W2TiMoTe8 (P-6m2)

The starting structure is that of MoTe2 (P6_3/mmc), with 1/2 of the Mo replaced by W and 1/4 of the Mo replaced by Ti in one ordered arrangement.

How was it computed?
r2SCAN+rVV10: meta-GGA DFT (our DFT code), gave the structure
rVV10: plane-wave DFT (our DFT code), relaxed for itself
LDA: plane-wave DFT (GPAW), at the r2SCAN+rVV10 geometry

Computing times, on virtual CPUs of a shared Intel Xeon server
Method | k-points | One run
r2SCAN+rVV10 (our DFT code) | 11×11×1 | 2.6 min on 2 CPUs
rVV10 (our DFT code) | 11×11×1 | 2.7 min on 1 CPU
LDA (GPAW) | 11×11×1 | not given
OFR2 (VASP) | 11×11×1 | not given
r2SCAN+SOC (our DFT code) | 11×11×1 | 6.7 min on 2 CPUs
HISS (our DFT code) | 10×10×1 | 4.3 min on 8 CPUs
HSE06 (our DFT code) | 10×10×1 | 5.9 min on 8 CPUs
One run is the wall time to compute the 12-atom cell from scratch, at fixed geometry with those k-points, plus any analysis of its bands, orbitals and charges, which differs between methods.

The density of states is a broadened average over interpolated bands, and can be 20% or more from the value at the Fermi level itself.

Where are the atoms?
The crystal is hexagonal (P-6m2). Its primitive cell in POSCAR format:
W2TiMoTe8
1.0
1.793 3.1055 0
1.793 -3.1055 0
0 0 -28.241
Ti Mo Te W
1 1 8 2
Direct
0.6667 0.3333 0.5
0.6667 0.3333 0
0.3333 0.6667 0.937
0.6667 0.3333 0.6876
0.6667 0.3333 0.8137
0.3333 0.6667 0.063
0.3333 0.6667 0.4359
0.6667 0.3333 0.1863
0.6667 0.3333 0.3124
0.3333 0.6667 0.5641
0.3333 0.6667 0.7507
0.3333 0.6667 0.2493

What does the calculation predict?
Property | r2SCAN+rVV10 | rVV10 | LDA
Formation energy (eV/atom) | −0.286 | −0.156 | n/a
Volume per atom (Å³) | 26.21 | 27.04 | n/a
Bulk modulus (GPa) | n/a | 38 | n/a
Density of states within 0.4 eV of E_F (states/eV per atom) | 0.23 | 0.32 | 0.31
Shear modulus (GPa) | n/a | 22 | n/a
Highest phonon at Γ (cm⁻¹) | 299 | 267 | n/a

It has no band gap in r2SCAN+rVV10, and the states at the Fermi level are mainly Ti d and Te p.

What is known of its stability?
At 0 K, r2SCAN+rVV10 finds no imaginary vibration at the zone centre.